Monoclinic SrLuAl4Ge4 from first principles

The starting structure is that of LuAl2Ge2 (P-3m1), with half of the Lu replaced by Sr in one ordered arrangement.

How was it computed?
Structure relaxed by PBE in the program GPAW. Relaxed separately: the machine-learned potential PET-MAD-S 1.6.

Computing times, on virtual CPUs of a shared server
Method | k-points | One run
PBE (GPAW) | 4×7×4 | 3.8 min on 2 CPUs
PET-MAD-S 1.6 | n/a | under 1 s on 1 CPU
One run is the wall time to compute the 10-atom cell from scratch, at fixed geometry with those k-points, plus any analysis of its bands, orbitals and charges, which differs between methods.

The density of states is a broadened average over interpolated bands, and can be 20% or more from the value at the Fermi level itself.

Where are the atoms?
The crystal is monoclinic (P2/m). Its primitive cell in POSCAR format:
SrLuAl4Ge4
1.0
6.9205 0 0.0005
0 4.2639 0
-0.0063 0 7.4485
Al Ge Sr Lu
4 4 1 1
Direct
0.6466 0.5 0.829
0.3755 0 0.6642
0.6245 0 0.3358
0.3534 0.5 0.171
0.2719 0.5 0.8251
0.7532 0 0.6554
0.2468 0 0.3446
0.7281 0.5 0.1749
0 0 0
0 0.5 0.5

What does the calculation predict?
Property | Method and value
Formation energy (eV/atom) | PBE gives −0.351, PET-MAD-S 1.6 gives −0.449
Volume per atom (Å³) | PBE gives 21.98, PET-MAD-S 1.6 gives 21.46
Bulk modulus (GPa) | PET-MAD-S 1.6 gives 66
Density of states at E_F (states/eV per atom) | PBE gives 0.21

It has no band gap in PBE.

What is known of its stability?
At 0 K, PET-MAD-S 1.6 finds no imaginary vibration in a supercell of 20 atoms.